Relaxed structures: TiRh4Zn2Al

One point defect at a time was put into TiRh4Zn2Al: Ti vacancy; Al-on-Rh antisite. The perfect cell has 32 atoms. Its lattice was held, and the atoms relaxed.

TiRh4Zn2Al (P4/mmm), relaxed in r2SCAN+rVV10+SOC:
{"group": "P4/mmm", "cell": {"a": 4.219, "c": 6.013}, "sites": [["Al", "1d", 0.5, 0.5, 0.5], ["Rh", "4i", 0, 0.5, 0.2541], ["Ti", "1a", 0, 0, 0], ["Zn", "1b", 0, 0, 0.5], ["Zn", "1c", 0.5, 0.5, 0]]}

A neutral Ti vacancy in TiRh4Zn2Al (P4/mmm), 32-atom cell, relaxed in r2SCAN:
{"group": "I4/mmm", "cell": {"a": 8.465, "c": 12.06}, "sites": [["Al", "8f", 0.25, 0.25, 0.25], ["Rh", "16n", 0, 0.2487, 0.3734], ["Rh", "16n", 0, 0.2495, 0.1259], ["Ti", "2b", 0, 0, 0.5], ["Ti", "4c", 0, 0.5, 0], ["Zn", "4d", 0, 0.5, 0.25], ["Zn", "4e", 0, 0, 0.2468], ["Zn", "8h", 0.2474, 0.2474, 0]]}

A neutral Ti vacancy in TiRh4Zn2Al (P4/mmm), 32-atom cell, relaxed in PBEsol:
{"group": "I4/mmm", "cell": {"a": 8.43, "c": 12.017}, "sites": [["Al", "8f", 0.25, 0.25, 0.25], ["Rh", "16n", 0, 0.2488, 0.1253], ["Rh", "16n", 0, 0.2489, 0.3734], ["Ti", "2b", 0, 0, 0.5], ["Ti", "4c", 0, 0.5, 0], ["Zn", "4d", 0, 0.5, 0.25], ["Zn", "4e", 0, 0, 0.2471], ["Zn", "8h", 0.248, 0.248, 0]]}

A neutral Ti vacancy in TiRh4Zn2Al (P4/mmm), 32-atom cell, relaxed in r2SCAN+rVV10+SOC:
{"group": "I4/mmm", "cell": {"a": 8.439, "c": 12.026}, "sites": [["Al", "8f", 0.25, 0.25, 0.25], ["Rh", "16n", 0, 0.2488, 0.3734], ["Rh", "16n", 0, 0.249, 0.1256], ["Ti", "2b", 0, 0, 0.5], ["Ti", "4c", 0, 0.5, 0], ["Zn", "4d", 0, 0.5, 0.25], ["Zn", "4e", 0, 0, 0.247], ["Zn", "8h", 0.2476, 0.2476, 0]]}

A neutral Al-on-Rh antisite in TiRh4Zn2Al (P4/mmm), 32-atom cell, relaxed in r2SCAN:
32
Lattice="0 8.465 0 -8.465 0 0 4.2325 4.2325 6.0301" pbc="T T T"
Zn -6.319 6.349 0.012
Zn -2.146 6.349 0.012
Rh -4.233 2.116 1.526
Rh -6.391 4.193 1.531
Rh -2.074 4.193 1.531
Rh -4.233 6.349 1.541
Rh 0 6.349 1.538
Rh -6.391 8.505 1.531
Rh -2.074 8.505 1.531
Al 0 2.116 1.563
Zn -4.233 4.244 3.003
Zn 0 4.267 3.033
Al -6.343 6.349 3.011
Al -2.122 6.349 3.011
Zn 0 8.43 3.033
Zn -4.233 8.453 3.003
Al -6.254 10.581 3.075
Al -2.211 10.581 3.075
Rh 0 10.581 4.408
Rh -2.111 4.234 4.496
Rh 2.111 4.234 4.496
Rh -4.233 6.349 4.542
Rh 0 6.349 4.498
Rh -2.111 8.464 4.496
Rh 2.111 8.464 4.496
Rh -4.233 10.581 4.517
Zn -2.097 6.349 6.01
Zn 2.097 6.349 6.01
Ti -4.233 8.537 5.978
Ti 0 8.468 6.027
Ti -4.233 12.626 5.978
Ti 0 12.694 6.027

A neutral Al-on-Rh antisite in TiRh4Zn2Al (P4/mmm), 32-atom cell, relaxed in PBEsol:
32
Lattice="0 8.4302 0 -8.4302 0 0 4.2151 4.2151 6.0087" pbc="T T T"
Zn -6.294 6.323 0.012
Zn -2.136 6.323 0.012
Rh -4.215 2.108 1.52
Al 0 2.108 1.543
Rh -6.362 4.177 1.525
Rh -2.068 4.177 1.525
Rh -4.215 6.323 1.534
Rh 0 6.323 1.534
Rh -6.362 8.468 1.525
Rh -2.068 8.468 1.525
Zn -4.215 4.227 2.994
Zn 0 4.245 3.02
Al -6.316 6.323 3
Al -2.115 6.323 3
Zn -4.215 8.418 2.994
Zn 0 8.401 3.02
Al -6.231 10.538 3.063
Al -2.199 10.538 3.063
Rh 0 10.538 4.401
Rh -2.102 4.216 4.482
Rh 2.102 4.216 4.482
Rh -4.215 6.323 4.528
Rh 0 6.323 4.481
Rh -2.102 8.429 4.482
Rh 2.102 8.429 4.482
Rh -4.215 10.538 4.503
Zn -2.085 6.323 5.989
Zn 2.085 6.323 5.989
Ti 0 8.434 6.007
Ti -4.215 8.504 5.957
Ti -4.215 12.572 5.957
Ti 0 12.641 6.007

A neutral Al-on-Rh antisite in TiRh4Zn2Al (P4/mmm), 32-atom cell, relaxed in r2SCAN+rVV10+SOC:
32
Lattice="0 8.4388 0 -8.4388 0 0 4.2194 4.2194 6.0129" pbc="T T T"
Zn -6.3 6.329 0.012
Zn -2.139 6.329 0.012
Rh -4.219 2.11 1.522
Rh -6.37 4.181 1.527
Rh -2.069 4.181 1.527
Rh -4.219 6.329 1.536
Rh 0 6.329 1.534
Rh -6.37 8.477 1.527
Rh -2.069 8.477 1.527
Al 0 2.11 1.558
Zn -4.219 4.231 2.994
Zn 0 4.252 3.023
Al -6.323 6.329 3.002
Al -2.115 6.329 3.002
Zn -4.219 8.427 2.994
Zn 0 8.406 3.023
Al -6.237 10.548 3.065
Al -2.202 10.548 3.065
Rh 0 10.548 4.4
Rh -2.104 4.221 4.484
Rh 2.104 4.221 4.484
Rh -4.219 6.329 4.528
Rh 0 6.329 4.485
Rh -2.104 8.438 4.484
Rh 2.104 8.438 4.484
Rh -4.219 10.548 4.504
Zn -2.091 6.329 5.994
Zn 2.091 6.329 5.994
Ti 0 8.442 6.011
Ti -4.219 8.509 5.962
Ti -4.219 12.588 5.962
Ti 0 12.655 6.011
